Hf2ZrGa3 (Cmmm)

This crystal was modelled from Hf2ZrIn3 (Cmmm) by replacing In by Ga.

How was it computed?
We optimised the atoms and lattice with plane-wave r2SCAN in our DFT code, keeping the symmetry. For comparison we relaxed it with the hybrid HSE06 (our DFT code) and PBEsol (our DFT code).

Computing times, on virtual CPUs of a shared AMD EPYC server
Method | k-points | One run
r2SCAN (our DFT code) | 9×9×9 | 76 s on 1 CPU
PBEsol (our DFT code) | 9×9×9 | 59 s on 1 CPU
r2SCAN+rVV10 (VASP) | 9×9×9 | not given
OFR2 (VASP) | 9×9×9 | not given
HSE06 (our DFT code) | 7×7×7 | 2 min on 6 CPUs
HISS (our DFT code) | 7×7×7 | 76 s on 6 CPUs
One run is the wall time to compute the 6-atom cell from scratch, at fixed geometry with those k-points, plus any analysis of its bands, orbitals and charges, which differs between methods.

HSE06 tends to make a metal's bands too wide and its moments too large, so a GGA is often nearer to measurement. The density of states is a broadened average over interpolated bands, and can be 20% or more from the value at the Fermi level itself.

Where are the atoms?
data_Hf2ZrGa3
_symmetry_space_group_name_H-M 'Cmmm'
_symmetry_Int_Tables_number 65
_cell_length_a 4.246
_cell_length_b 12.771
_cell_length_c 4.04
_cell_angle_alpha 90
_cell_angle_beta 90
_cell_angle_gamma 90
loop_
_atom_site_label
_atom_site_fract_x
_atom_site_fract_y
_atom_site_fract_z
Zr1 0 0 0
Ga1 0 0.5 0.5
Ga2 0 0.1682 0.5
Hf1 0 0.3326 0

What does the calculation predict?
Formation energy (eV/atom): r2SCAN gives −0.490, HSE06 gives −0.485, PBEsol gives −0.493
Volume per atom (Å³): r2SCAN gives 18.25, HSE06 gives 18.42, PBEsol gives 17.85
Bulk modulus (GPa): HSE06 gives 116, PBEsol gives 122
Density of states at E_F (states/eV per atom): r2SCAN gives 0.58, HSE06 gives 0.50, PBEsol gives 0.65
Shear modulus (GPa): HSE06 gives 65, PBEsol gives 59
Debye temperature from elasticity (K): HSE06 gives 321, PBEsol gives 306

It has no band gap in r2SCAN, and the states at the Fermi level are mainly Hf d and Zr d. It has none in HSE06 or HISS either.

What is known of its stability?
At 0 K, r2SCAN finds no imaginary vibration at the zone centre, though the machine-learned potential PET-OMat-S finds a vibration that is very soft or unstable.